Computed properties of Hf2PdCu (P4/mmm)

The starting structure is a calculated one from the Alexandria database (agm001130168).

How was it computed?
We optimised the atoms and lattice with plane-wave r2SCAN in our DFT code, keeping the symmetry. For comparison we relaxed it with PBEsol (our DFT code).

Computing times, on virtual CPUs of a shared AMD EPYC server
Method | k-points | One run
r2SCAN (our DFT code) | 11×11×6 | 41 s on 1 CPU
r2SCAN (VASP) | 11×11×6 | not given
PBEsol (our DFT code) | 11×11×6 | 24 s on 1 CPU
rMS-RPBEl (VASP) | 11×11×6 | not given
LAK (VASP) | 11×11×6 | not given
HSE06 (our DFT code) | 9×9×5 | 38 s on 4 CPUs
One run is the wall time to compute the 4-atom cell from scratch, at fixed geometry with those k-points, plus any analysis of its bands, orbitals and charges, which differs between methods.

The plasma energy is the unscreened one, from the bands' slopes on the Fermi surface, which was sampled on a fine grid of its own, and not on the k-mesh. It is not the plasmon's energy, which is shifted by transitions between bands. Among metals that have been measured, Drude fits to optical data mostly come within 10% of such values for simple and noble metals. They are up to about 40% lower for transition metals and their compounds, and lower still for strongly correlated ones. The mean over directions is a root mean square. Spin-orbit coupling can matter with Hf: in tests on metals with 5d elements, it lowered the plasma energy by 5% typically and 17% at most. The product ρλ of resistivity and mean free path follows from the Fermi surface alone, which was sampled on a fine grid of its own, and not on the k-mesh. It assumes one mean free path λ for all electrons, and gives neither ρ nor λ by itself. The smaller it is, the less resistivity a thin film's or wire's surfaces add. As a guide to real films it is rough: among metals that have been measured, fits to resistivity against thickness match it for some, and are larger for most, at times tenfold. The mean over directions is a harmonic one. Spin-orbit coupling can matter with Hf: in tests on W and Pt, it raised ρλ by 10 to 25%.

What does the calculation predict?
Method | Formation energy (eV/atom) | Volume per atom (Å³) | Drude plasma energy (mean over directions), in eV | Resistivity times mean free path, ρλ (mean over directions), in 10⁻¹⁶ Ω m²
r2SCAN | −0.357 | 17.38 | 4.56 | 9.9
PBEsol | −0.370 | 17.02 | 4.79 | 9.1

It has no band gap in r2SCAN. It has none in HSE06 either.

What is known of its stability?
At 0 K, PBEsol finds an imaginary vibration in a supercell of 128 atoms, which may only come from too few k-points.

Where are the atoms?
data_Hf2PdCu
_symmetry_space_group_name_H-M 'P4/mmm'
_symmetry_Int_Tables_number 123
_cell_length_a 3.28
_cell_length_b 3.28
_cell_length_c 6.461
_cell_angle_alpha 90
_cell_angle_beta 90
_cell_angle_gamma 90
loop_
_atom_site_label
_atom_site_fract_x
_atom_site_fract_y
_atom_site_fract_z
Cu1 0.5 0.5 0.5
Pd1 0.5 0.5 0
Hf1 0 0 0.2573